Crystal record: Nb2V3Mo (R-3m)

This crystal was built from NbCr2 (Fd-3m) by replacing 25% of the Cr by Mo in an ordered pattern, then replacing Cr by V.

The geometry is from r2SCAN (our DFT code, 500 eV cutoff) under symmetry constraints. Values from the hybrid HSE06 (our DFT code), PBEsol (our DFT code) and the machine-learned potential SevenNet-0 follow a separate relaxation.

Computing times, on virtual CPUs of a shared AMD EPYC server
Method | k-points | One run
r2SCAN (our DFT code) | 9×9×9 | 37 s on 1 CPU
PBEsol (our DFT code) | 9×9×9 | 26 s on 1 CPU
OFR2 (VASP) | 9×9×9 | not given
r2SCAN+rVV10 (our DFT code) | 9×9×9 | 25 s on 1 CPU
HSE06 (our DFT code) | 7×7×7 | 36 s on 4 CPUs
HISS (our DFT code) | 7×7×7 | 51 s on 4 CPUs
SevenNet-0 | n/a | under 1 s on 1 CPU
One run is the wall time to compute the 6-atom cell from scratch, at fixed geometry with those k-points, plus any analysis of its bands, orbitals and charges, which differs between methods.

HSE06 tends to make a metal's bands too wide and its moments too large, so a GGA is often nearer to measurement. The density of states is a broadened average over interpolated bands, and can be 20% or more from the value at the Fermi level itself.

The crystal is trigonal (R-3m). Its primitive cell in POSCAR format:
Nb2V3Mo
1.0
-0.0387 3.584 3.584
3.584 -0.0387 3.584
3.584 3.584 -0.0387
Mo V Nb
1 3 2
Direct
0.125 0.125 0.125
0.625 0.125 0.125
0.125 0.125 0.625
0.125 0.625 0.125
0.7494 0.7494 0.7494
0.5006 0.5006 0.5006

At 0 K, PBEsol finds no imaginary vibration at the zone centre.

Property | Method and value
Formation energy (eV/atom) | r2SCAN gives −0.103, HSE06 gives −0.148, PBEsol gives −0.078, SevenNet-0 gives −0.088
Volume per atom (Å³) | r2SCAN gives 15.59, HSE06 gives 15.35, PBEsol gives 15.24, SevenNet-0 gives 15.68
Bulk modulus (GPa) | PBEsol gives 211, SevenNet-0 gives 196
Density of states at E_F (states/eV per atom) | r2SCAN gives 0.71, HSE06 gives 0.34, PBEsol gives 0.83
Shear modulus (GPa) | PBEsol gives 65, SevenNet-0 gives 38
Debye temperature from elasticity (K) | PBEsol gives 387, SevenNet-0 gives 300
Highest phonon at Γ (cm⁻¹) | HSE06 gives 387, PBEsol gives 394, SevenNet-0 gives 198

It has no band gap in r2SCAN, and the states at the Fermi level are mainly V d and Nb d. It has none in HSE06 or HISS either.